Computed properties of BaCuO6I (P-31m)

BaCuO6I was derived from BaCuO6I (P312) by rearranging the Cu and I atoms into a pattern of space group P-31m.

The geometry is from r2SCAN (VASP, 520 eV cutoff) under symmetry constraints. Values from the machine-learned potential SevenNet-l3i5 follow a separate relaxation.

Computing times, on virtual CPUs of a shared Intel Xeon server
Method | k-points | One run
r2SCAN (VASP) | 7×7×3 | not given
r2SCAN (GPAW) | 7×7×3 | 41 min on 8 CPUs
SevenNet-l3i5 | n/a | 1.1 s on 1 CPU
One run is the wall time to compute the 18-atom cell from scratch, at fixed geometry with those k-points, plus any analysis of its bands, orbitals and charges, which differs between methods.

A machine-learned potential finds that this structure, once disturbed, distorts and gains at least 83 meV per atom. The formation energy's elemental references include the I2 molecule.

Formation energy (eV/atom): r2SCAN gives −0.789, SevenNet-l3i5 gives −0.707
Volume per atom (Å³): r2SCAN gives 15.54, SevenNet-l3i5 gives 15.96
Bulk modulus (GPa): SevenNet-l3i5 gives 61

It has no band gap in r2SCAN. In GPAW, r2SCAN gives a formation energy of −0.649 eV/atom.

At 0 K, SevenNet-l3i5 finds it unstable, with imaginary vibration at the zone centre (down to 417i cm⁻¹). In r2SCAN another ordering, of space group P-31c, lies 409 meV/atom lower.

The crystal is trigonal, P-31m (No. 162), with a = 5.382 Å, c = 11.150 Å. Its sites are O 6k (0, 0.4068, 0.0905), 6k (0, 0.3681, 0.6034); Cu 2c (1/3, 2/3, 0); I 2d (1/3, 2/3, 1/2); Ba 2e (0, 0, 0.2126). Ba has 6 O at 2.58 to 2.85 Å; Cu has 6 O at 1.92 Å; I has 6 O at 2.06 Å.